Triclinic NbTe2Br2 from first principles

This crystal was built from NbSe2Br2 (P-1) by replacing Se by Te.

Method
We optimised the atoms and lattice with plane-wave r2SCAN+D3(BJ) in our DFT code, keeping the symmetry. For comparison we relaxed it with the hybrid HSE06+D3(BJ) (our DFT code) and rVV10 (our DFT code).

Computing times, on virtual CPUs of a shared Intel Xeon server
Method | k-points | One run
r2SCAN+D3(BJ) (our DFT code) | 4×4×4 | 2.5 min on 1 CPU
rVV10 (our DFT code) | 4×4×4 | 1.8 min on 1 CPU
r2SCAN+D3(BJ)-ATM (our DFT code) | 4×4×4 | 2 min on 1 CPU
DD-PBE0 (VASP) | 2×2×2 | not given
HSE06+D3(BJ) (our DFT code) | 3×3×3 | 94 s on 2 CPUs
One run is the wall time to compute the 10-atom cell from scratch, at fixed geometry with those k-points, plus any analysis of its bands, orbitals and charges, which differs between methods. One run of DD-PBE0 (VASP) leaves out the run for its permittivity. Semilocal runs correct the energies, forces and stresses of HSE06+D3(BJ) (our DFT code) for a coarse k-mesh, and a single run's time leaves them out.

Spin-orbit coupling is left out of the properties listed below, though the crystal holds Te. The formation energy's elemental references include the Br2 molecule. HSE06+D3(BJ) (our DFT code): In tests on layered crystals, this functional made a layer's own lattice about 1% too small, and put the layers about 3% too close. The HSE06+D3(BJ) k-mesh is coarse, which can put its gap about 0.05 eV off.

Structure
The crystal is triclinic (P-1). Its primitive cell in fractional coordinates:
a, b, c = 6.797, 7.034, 7.783 Å; α, β, γ = 67.17°, 70.21°, 61.11°
Te 0.099 0.6103 0.663
Te 0.901 0.3897 0.337
Te 0.2797 0.4519 0.1471
Te 0.7203 0.5481 0.8529
Br 0.1524 0.9931 0.7872
Br 0.8476 0.0069 0.2128
Br 0.4257 0.8575 0.2143
Br 0.5743 0.1425 0.7857
Nb 0.1255 0.248 0.9998
Nb 0.8745 0.752 0.0002

Properties
Property | Method and value
Band gap (eV) | r2SCAN+D3(BJ) gives 0.63, HSE06+D3(BJ) gives 1.01, rVV10 gives 0.32
Formation energy (eV/atom) | r2SCAN+D3(BJ) gives −0.788, HSE06+D3(BJ) gives −0.754, rVV10 gives −0.699
Volume per atom (Å³) | r2SCAN+D3(BJ) gives 29.49, HSE06+D3(BJ) gives 27.25, rVV10 gives 30.05
Bulk modulus (GPa) | HSE06+D3(BJ) gives 33, rVV10 gives 27

In r2SCAN+D3(BJ) the gap is nearly direct; the valence edge is mainly Nb d; the conduction edge is mainly Te p and Nb d. MN12-L in the program VASP has no result, as it failed a test of convergence.

Stability
At 0 K, r2SCAN+D3(BJ) finds no imaginary vibration at the zone centre.